Orthorhombic Ag5Bi3Sb4 from first principles

Ag5Bi3Sb4 was derived from Ag5In3Sb4 (Pmm2; itself made from Ag3In by substitution) by replacing In by Bi.

The geometry is from PBEsol (VASP, 450 eV cutoff) under symmetry constraints. Values from the machine-learned potential PET-MAD-S 1.6 follow a separate relaxation.

Computing times, on virtual CPUs of a shared server
Method | k-points | One run
PBEsol (VASP) | 7×7×2 | 3.6 min on 2 CPUs
r2SCAN (VASP) | 7×7×2 | 8.1 min on 4 CPUs
PET-MAD-S 1.6 | n/a | under 1 s on 1 CPU
One run is the wall time to compute the 12-atom cell from scratch, at fixed geometry with those k-points, plus any analysis of its bands, orbitals and charges, which differs between methods.

A machine-learned potential finds that this structure, once disturbed, distorts and gains at least 21 meV per atom. The density of states is a broadened average over interpolated bands, and can be 20% or more from the value at the Fermi level itself.

Method | Formation energy (eV/atom) | Volume per atom (Å³) | Density of states within 0.4 eV of E_F (states/eV per atom)
PBEsol | 0.123 | 24.25 | 0.40
PET-MAD-S 1.6 | 0.181 | 25.28 | n/a

It has no band gap in PBEsol.

At 0 K, PET-MAD-S 1.6 finds it unstable, with imaginary vibration at the zone centre (down to 39i cm⁻¹). In PBEsol it is unstable against its elements.

The crystal is orthorhombic (Pmm2). Its primitive cell in POSCAR format:
Ag5Bi3Sb4
1.0
0 0 4.085
0 -4.3433 0
16.401 0 0
Ag Bi Sb
5 3 4
Direct
0.5 0.5 0.9948
0.5 0 0.134
0.5 0 0.5005
0 0.5 0.8577
0.5 0 0.8487
0 0 0.9846
0 0 0.2758
0 0 0.649
0 0.5 0.1403
0 0.5 0.5064
0.5 0.5 0.3739
0.5 0.5 0.7344